Hf6Mn16Ge7 (Fm-3m)

The starting structure is that of Nb6Ni16Ge7 (Fm-3m), with Ni replaced by Mn, and Nb replaced by Hf.

VASP relaxed the atoms and the lattice in PBE, with PBE PAW potentials (Mn_pv, Ge_d, Hf_pv), a 520 eV cutoff, Gaussian smearing of 0.1 eV and 4×4×4 k-points along the computed cell's own vectors. The spins are collinear and spin–orbit coupling is left out, so no moment has an orbital part. An atom's moment is the part within a sphere round it, so the atoms' moments needn't add up to the cell's. In a test, such moments on V to Ni lay typically 0.2 to 0.4 μB from measured ordered moments.

Computing times, on virtual CPUs of a shared server
Method | k-points | Work | Runs | Total CPU time
PBE (VASP) | 4×4×4 | 1 cell of 29 atoms, relaxed | 4 | 8.8 h
A total includes any relaxation, mostly from another method's geometry, and further runs for band edges, spin states, other properties or references, whose cells and meshes can differ.

The PBE formation energy is against the pure elements, each relaxed by the same method, and has no fitted corrections. In a test on known compounds, such values lay typically 0.05 eV per atom from measured enthalpies, and over 0.18 in one case of ten. It doesn't show whether the crystal is stable against other compounds.

The crystal is cubic, Fm-3m (No. 225), with a = 11.810 Å. These and the sites are of the conventional cell, and the computed one has 29 atoms.

Element | Site | Position | Spin moment in PBE (μB)
Mn | 32f | 0.1215, 0.1215, 0.1215 | 2.40
Mn | 32f | 0.1771, 0.1771, 0.3229 | −0.65
Ge | 24d | 0, 1/4, 1/4 | −0.01
Ge | 4a | 0, 0, 0 | −0.02
Hf | 24e | 0, 0, 0.3043 | −0.02

Property | Method and value
Net spin moment of the 29-atom cell | PBE gives 14.23 μB
Formation energy | PBE gives −0.282 eV/atom
Volume | PBE gives 14.20 Å³ per atom

In PBE the state given has antiparallel spins that don't cancel, and no gap or one of under 0.1 eV. Its spins started with sizes of 4 μB on Mn. The crystal was relaxed from a start with parallel spins. No other order was tried, so the true one is left open. The relaxation kept the symmetry of the atoms and their starting spins. Any distortions of under 0.02 Å were then averaged out.